Y2Pt2Sn (P4/mbm)

The starting structure is a calculated one from the Alexandria database (agm002245710).

How was it computed?
VASP relaxed the cell in r2SCAN, with PBE PAW potentials (Y_sv, Sn_d, Pt), a 450 eV cutoff, Gaussian smearing of 0.1 eV. That geometry also served for TPSS (VASP). A copy was also relaxed with PBEsol (VASP) and the machine-learned potential PET-OMAD-S.

Computing times, on virtual CPUs of a shared Intel Xeon server
Method | k-points | One run
r2SCAN (VASP) | 5×5×9 | not given
r2SCAN (GPAW) | 5×5×9 | 2.9 min on 8 CPUs
PBEsol (VASP) | 5×5×9 | not given
TPSS (VASP) | 5×5×9 | not given
TM (VASP) | 5×5×9 | not given
PET-OMAD-S | n/a | under 1 s on 1 CPU
One run is the wall time to compute the 10-atom cell from scratch, at fixed geometry with those k-points, plus any analysis of its bands, orbitals and charges, which differs between methods.

The density of states is a broadened average over interpolated bands, and can be 20% or more from the value at the Fermi level itself.

Where are the atoms?
The crystal is tetragonal (P4/mbm). Its primitive cell in fractional coordinates:
a, b, c = 7.717, 7.717, 3.693 Å; α, β, γ = 90°, 90°, 90°
Y 0.1717 0.6717 0
Y 0.8283 0.3283 0
Y 0.3283 0.1717 0
Y 0.6717 0.8283 0
Sn 0 0 0.5
Sn 0.5 0.5 0.5
Pt 0.3712 0.8712 0.5
Pt 0.6288 0.1288 0.5
Pt 0.1288 0.3712 0.5
Pt 0.8712 0.6288 0.5

What does the calculation predict?
Method | Formation energy (eV/atom) | Volume per atom (Å³) | Bulk modulus (GPa) | Density of states within 0.4 eV of E_F (states/eV per atom)
r2SCAN | −1.228 | 21.99 | n/a | 0.48
PBEsol | −1.136 | 21.35 | n/a | 0.52
PET-OMAD-S | −1.133 | 21.34 | 105 | n/a
TPSS | n/a | n/a | n/a | 0.53

It has no band gap in r2SCAN.

What is known of its stability?
At 0 K, PET-OMAD-S finds no imaginary vibration in a supercell of 20 atoms.